Relaxed structures from a DFT study of C on B's site in BP (F-43m)

They can include metastable forms, forms that only their symmetry keeps from distorting, and reference structures, such as a clean host or a free molecule. Many lattices were held, and may come from another functional.

A supercell with the defect (31 B, 1 C and 32 P atoms, charge +1), relaxed in r2SCAN:
64
Lattice="0 9.0641 0 -9.0641 0 0 0 0 9.0641" pbc="T T T"
B -4.532 0 0
C 0 0 0
B -2.255 2.255 0.013
B -4.532 4.532 0
B 0 4.532 0
B -6.809 6.809 0.013
P -7.95 1.114 1.114
P -3.404 1.134 1.134
P -5.671 3.393 1.137
P -1.134 3.404 1.134
P -7.93 5.66 1.134
P -3.393 5.671 1.137
P -5.66 7.93 1.134
P -1.114 7.95 1.114
B -2.255 0.013 2.255
B -4.533 2.267 2.267
B -0.013 2.255 2.255
B -6.797 4.531 2.267
B -2.267 4.533 2.267
B -9.051 6.809 2.255
B -4.531 6.797 2.267
B -6.809 9.051 2.255
P -5.671 1.138 3.393
P -1.134 1.134 3.403
P -7.927 3.393 3.393
P -3.401 3.401 3.4
P -5.664 5.664 3.4
P -1.138 5.671 3.393
P -7.93 7.93 3.403
P -3.393 7.927 3.393
B -4.532 0 4.532
B 0 0 4.532
B -6.797 2.267 4.531
B -2.267 2.267 4.533
B -4.532 4.532 4.532
B 0 4.532 4.532
B -6.797 6.797 4.533
B -2.267 6.797 4.531
P -7.93 1.134 5.66
P -3.393 1.138 5.671
P -5.664 3.401 5.663
P -1.138 3.393 5.671
P -7.927 5.671 5.671
P -3.401 5.664 5.663
P -5.671 7.927 5.671
P -1.134 7.93 5.66
B -6.809 0.013 6.809
B -9.051 2.255 6.809
B -4.531 2.267 6.796
B -6.797 4.533 6.796
B -2.267 4.531 6.796
B -4.533 6.797 6.796
B -0.013 6.809 6.809
B -2.255 9.051 6.809
P -5.66 1.134 7.93
P -1.114 1.114 7.95
P -7.93 3.404 7.93
P -3.393 3.393 7.926
P -5.671 5.671 7.926
P -1.134 5.66 7.93
P -3.404 7.93 7.93
P -7.95 7.95 7.95
B -6.809 2.255 9.05
B -2.255 6.809 9.05

A supercell with the defect (107 B, 1 C and 108 P atoms, charge +1), relaxed in r2SCAN:
216
Lattice="0 13.5962 0 -13.5962 0 0 0 0 13.5962" pbc="T T T"
B -9.063 0 0
B -4.533 0 0
C 0 0 0
B -6.798 2.266 0
B -2.252 2.253 0.014
B -4.526 4.526 0.002
B 0 4.533 0
B -11.33 6.798 0
B -6.798 6.798 0
B -2.266 6.798 0
B -9.07 9.07 0.002
B 0 9.063 0
B -11.343 11.344 0.014
B -6.798 11.33 0
P -12.483 1.113 1.112
P -7.93 1.133 1.133
P -3.404 1.134 1.134
P -10.206 3.39 1.136
P -5.665 3.398 1.133
P -1.134 3.404 1.134
P -12.463 5.666 1.133
P -7.934 5.662 1.134
P -3.399 5.665 1.134
P -10.198 7.931 1.133
P -5.663 7.933 1.134
P -1.133 7.93 1.133
P -12.462 10.192 1.134
P -7.931 10.197 1.134
P -3.391 10.205 1.137
P -10.192 12.462 1.134
P -5.666 12.463 1.133
P -1.114 12.483 1.114
B -6.798 0 2.266
B -2.253 0.014 2.253
B -9.066 2.264 2.264
B -4.533 2.268 2.268
B -0.014 2.253 2.252
B -11.332 4.53 2.264
B -6.798 4.532 2.266
B -2.268 4.534 2.268
B -9.064 6.798 2.266
B -4.532 6.799 2.266
B 0 6.798 2.266
B -11.328 9.063 2.268
B -6.798 9.065 2.266
B -2.264 9.066 2.264
B -13.582 11.343 2.253
B -9.063 11.328 2.268
B -4.53 11.332 2.264
B -11.343 13.583 2.252
P -10.206 1.136 3.39
P -5.666 1.133 3.399
P -1.134 1.134 3.405
P -12.46 3.39 3.39
P -7.932 3.399 3.399
P -3.401 3.4 3.401
P -10.198 5.664 3.399
P -5.666 5.665 3.4
P -1.134 5.665 3.399
P -12.463 7.931 3.399
P -7.931 7.93 3.4
P -3.399 7.932 3.399
P -10.196 10.195 3.401
P -5.665 10.197 3.399
P -1.137 10.205 3.391
P -12.462 12.462 3.405
P -7.931 12.463 3.399
P -3.391 12.46 3.391
B -4.526 0.003 4.526
B 0 0 4.533
B -11.332 2.264 4.53
B -6.798 2.266 4.531
B -2.268 2.268 4.533
B -9.064 4.532 4.531
B -4.533 4.533 4.533
B -0.002 4.526 4.526
B -11.33 6.798 4.531
B -6.798 6.798 4.532
B -2.266 6.799 4.532
B -13.593 9.07 4.526
B -9.063 9.063 4.533
B -4.532 9.064 4.532
B -11.328 11.328 4.533
B -6.798 11.33 4.532
B -2.264 11.332 4.53
B -9.07 13.594 4.526
P -12.463 1.133 5.666
P -7.934 1.133 5.662
P -3.399 1.133 5.666
P -10.198 3.399 5.664
P -5.666 3.399 5.666
P -1.133 3.398 5.665
P -12.463 5.662 5.662
P -7.931 5.665 5.665
P -3.4 5.665 5.666
P -10.197 7.93 5.666
P -5.665 7.931 5.665
P -1.134 7.933 5.663
P -12.463 10.197 5.666
P -7.931 10.197 5.666
P -3.399 10.197 5.665
P -10.198 12.463 5.665
P -5.663 12.462 5.663
P -1.133 12.463 5.666
B -11.33 0 6.798
B -6.798 0 6.798
B -2.266 0 6.798
B -9.064 2.266 6.797
B -4.531 2.266 6.798
B 0 2.266 6.798
B -11.33 4.532 6.797
B -6.798 4.532 6.798
B -2.266 4.532 6.798
B -9.064 6.798 6.798
B -4.532 6.798 6.798
B 0 6.798 6.798
B -11.33 9.065 6.798
B -6.798 9.064 6.798
B -2.266 9.065 6.798
B -9.064 11.331 6.798
B -4.532 11.33 6.798
B 0 11.33 6.798
P -10.198 1.133 7.931
P -5.662 1.133 7.934
P -1.133 1.133 7.93
P -12.463 3.399 7.931
P -7.931 3.399 7.931
P -3.399 3.399 7.932
P -10.197 5.666 7.931
P -5.665 5.665 7.931
P -1.134 5.662 7.934
P -12.463 7.934 7.934
P -7.931 7.931 7.931
P -3.4 7.93 7.931
P -10.198 10.197 7.932
P -5.666 10.197 7.931
P -1.134 10.197 7.931
P -12.463 12.463 7.93
P -7.934 12.462 7.934
P -3.399 12.463 7.931
B -9.07 0.003 9.07
B 0 0 9.063
B -11.327 2.269 9.062
B -6.797 2.266 9.064
B -2.264 2.264 9.066
B -13.593 4.527 9.07
B -9.063 4.533 9.063
B -4.531 4.532 9.064
B -11.33 6.799 9.064
B -6.798 6.798 9.064
B -2.266 6.798 9.064
B -9.064 9.065 9.064
B -4.533 9.063 9.063
B -0.002 9.07 9.07
B -11.332 11.332 9.066
B -6.798 11.331 9.064
B -2.268 11.328 9.063
B -4.526 13.594 9.07
P -12.462 1.134 10.192
P -7.931 1.133 10.198
P -3.39 1.136 10.206
P -10.195 3.401 10.195
P -5.664 3.399 10.198
P -1.136 3.39 10.206
P -12.463 5.665 10.198
P -7.931 5.666 10.197
P -3.399 5.664 10.198
P -10.198 7.932 10.198
P -5.666 7.93 10.197
P -1.133 7.931 10.198
P -12.46 10.206 10.206
P -7.932 10.197 10.198
P -3.401 10.195 10.196
P -10.206 12.46 10.206
P -5.665 12.463 10.198
P -1.134 12.462 10.192
B -11.343 0.014 11.343
B -6.798 0 11.33
B -13.582 2.253 11.343
B -9.062 2.269 11.327
B -4.53 2.264 11.332
B -11.327 4.534 11.327
B -6.797 4.532 11.33
B -2.264 4.53 11.332
B -9.064 6.799 11.33
B -4.531 6.798 11.33
B 0 6.798 11.33
B -11.332 9.066 11.332
B -6.798 9.065 11.33
B -2.268 9.063 11.328
B -9.066 11.332 11.332
B -4.533 11.328 11.328
B -0.014 11.344 11.343
B -2.252 13.583 11.343
P -10.192 1.134 12.462
P -5.666 1.133 12.463
P -1.112 1.113 12.483
P -12.462 3.404 12.462
P -7.931 3.399 12.463
P -3.39 3.39 12.46
P -10.198 5.665 12.463
P -5.662 5.662 12.463
P -1.133 5.666 12.463
P -12.463 7.93 12.463
P -7.934 7.934 12.463
P -3.399 7.931 12.463
P -10.206 10.206 12.46
P -5.666 10.197 12.463
P -1.134 10.192 12.462
P -12.483 12.484 12.483
P -7.93 12.463 12.463
P -3.405 12.462 12.462
B -11.343 2.253 13.582
B -9.07 4.527 13.593
B -4.526 9.07 13.593
B -2.253 11.343 13.582

A supercell with the defect (31 B, 1 C and 32 P atoms, charge +1), relaxed in HSE06 with r2SCAN's correction to the forces for the k-mesh:
64
Lattice="0 9.0329 0 -9.0329 0 0 0 0 9.0329" pbc="T T T"
B -2.246 2.248 0.012
B -6.785 6.787 0.012
P -7.927 1.106 1.109
P -3.394 1.129 1.132
P -5.653 3.38 1.135
P -1.132 3.391 1.132
P -7.904 5.639 1.132
P -3.382 5.651 1.135
P -5.642 7.901 1.132
P -1.109 7.924 1.109
B -2.245 0.015 2.245
B -0.012 2.248 2.245
B -9.018 6.788 2.245
B -6.785 9.021 2.245
B -4.516 2.261 2.258
B -6.772 4.517 2.258
B -2.258 4.519 2.258
B -4.514 6.775 2.258
P -5.653 1.132 3.383
P -1.132 1.129 3.394
P -7.901 3.38 3.383
P -3.39 3.388 3.39
P -5.645 5.643 3.39
P -1.135 5.651 3.382
P -7.904 7.901 3.394
P -3.382 7.898 3.382
B -9.032 0.001 4.515
B -4.515 0.001 4.515
B -6.772 2.261 4.514
B -2.258 2.261 4.516
B -9.032 4.518 4.515
B -4.515 4.518 4.515
B -6.772 6.775 4.516
B -2.258 6.775 4.514
P -7.904 1.129 5.642
P -5.645 3.387 5.646
P -3.39 5.643 5.645
P -1.132 7.901 5.642
P -3.383 1.132 5.653
P -1.135 3.38 5.653
P -7.901 5.65 5.653
P -5.653 7.898 5.653
B -6.785 0.014 6.785
B -9.018 2.248 6.785
B -4.514 2.261 6.772
B -6.772 4.519 6.772
B -2.258 4.517 6.772
B -4.516 6.775 6.772
B -0.012 6.787 6.785
B -2.245 9.021 6.785
P -5.642 1.129 7.904
P -1.109 1.106 7.926
P -7.904 3.391 7.904
P -3.383 3.38 7.901
P -1.132 5.639 7.904
P -5.653 5.65 7.901
P -7.927 7.923 7.926
P -3.394 7.901 7.904
C -9.031 0.002 9.031
B -4.515 0.001 9.032
B -6.785 2.248 9.018
B -9.032 4.518 9.032
B -4.515 4.518 9.032
B -2.245 6.788 9.018

A supercell with the defect (31 B, 1 C and 32 P atoms, charge +1), relaxed in PBEsol with r2SCAN's correction to the forces for the k-mesh:
64
Lattice="0 9.0421 0 -9.0421 0 0 0 0 9.0421" pbc="T T T"
B -2.248 2.25 0.011
B -6.792 6.794 0.011
P -7.933 1.11 1.112
P -3.397 1.13 1.133
P -5.659 3.383 1.136
P -1.133 3.395 1.133
P -7.912 5.645 1.133
P -3.386 5.656 1.136
P -5.648 7.909 1.133
P -1.112 7.93 1.112
B -2.248 0.014 2.248
B -0.011 2.251 2.248
B -9.028 6.794 2.248
B -6.792 9.031 2.248
B -4.521 2.263 2.26
B -6.779 4.521 2.26
B -2.261 4.523 2.261
B -4.519 6.782 2.261
P -5.659 1.133 3.386
P -1.133 1.13 3.397
P -7.909 3.383 3.386
P -3.394 3.391 3.394
P -5.651 5.648 3.394
P -1.136 5.656 3.386
P -7.912 7.909 3.397
P -3.386 7.906 3.386
B -9.041 0.001 4.52
B -4.52 0.001 4.52
B -6.779 2.263 4.519
B -2.26 2.263 4.521
B -9.041 4.522 4.52
B -4.52 4.522 4.52
B -6.779 6.782 4.521
B -2.261 6.782 4.519
P -7.912 1.13 5.648
P -1.133 7.909 5.648
P -3.386 1.133 5.659
P -5.651 3.391 5.651
P -1.136 3.383 5.659
P -3.394 5.648 5.651
P -7.909 5.656 5.659
P -5.659 7.906 5.659
B -6.792 0.014 6.792
B -9.028 2.251 6.792
B -4.519 2.263 6.779
B -6.779 4.523 6.779
B -2.26 4.521 6.779
B -4.521 6.782 6.779
B -0.011 6.794 6.792
B -2.248 9.031 6.792
P -5.648 1.13 7.912
P -1.113 1.11 7.932
P -7.912 3.395 7.912
P -3.386 3.383 7.909
P -1.133 5.645 7.912
P -5.659 5.656 7.909
P -7.932 7.93 7.932
P -3.397 7.909 7.912
C -9.041 0.001 9.041
B -4.52 0.001 9.041
B -6.792 2.251 9.028
B -9.041 4.522 9.041
B -4.52 4.522 9.041
B -2.248 6.794 9.028
